Relaxed structures: Ge2Ti2Te5

A uniaxial stress strained Ge2Ti2Te5 along [11-20]. Positive strain is tensile. Indices refer to the conventional cell of the ordered crystal (P-3m1). The atoms and the rest of the lattice relaxed, so that the only stress is the imposed one.

Ge2Ti2Te5 (P-3m1), -1% uniaxial strain along [11-20], relaxed in rev-vdW-DF2 (VASP):
{"group": "C2/m", "cell": {"a": 6.596, "b": 3.766, "c": 18.68, "beta": 90.57}, "sites": [["Ge", "4i", 0.1655, 0.5, 0.8972], ["Te", "2a", 0, 0, 0], ["Te", "4i", 0.1626, 0.5, 0.2341], ["Te", "4i", 0.1679, 0.5, 0.5822], ["Ti", "4i", 0.0025, 0, 0.6719]]}

Ge2Ti2Te5 (P-3m1), +1% uniaxial strain along [11-20], relaxed in rev-vdW-DF2 (VASP):
{"group": "C2/m", "cell": {"a": 6.583, "b": 3.842, "c": 18.479, "beta": 90.53}, "sites": [["Ge", "4i", 0.1676, 0.5, 0.1032], ["Te", "2a", 0, 0, 0], ["Te", "4i", 0.1659, 0.5, 0.4169], ["Te", "4i", 0.1701, 0.5, 0.7676], ["Ti", "4i", 0.0019, 0, 0.6727]]}

Ge2Ti2Te5 (P-3m1), +2% uniaxial strain along [11-20], other dimensions held, relaxed in rev-vdW-DF2 (VASP):
{"group": "C2/m", "cell": {"a": 6.589, "b": 3.88, "c": 18.578, "beta": 90.0}, "sites": [["Ge", "4i", 0.165, 0.5, 0.1026], ["Te", "2a", 0, 0, 0], ["Te", "4i", 0.1643, 0.5, 0.4155], ["Te", "4i", 0.1661, 0.5, 0.7675], ["Ti", "4i", 0.0005, 0, 0.6733]]}
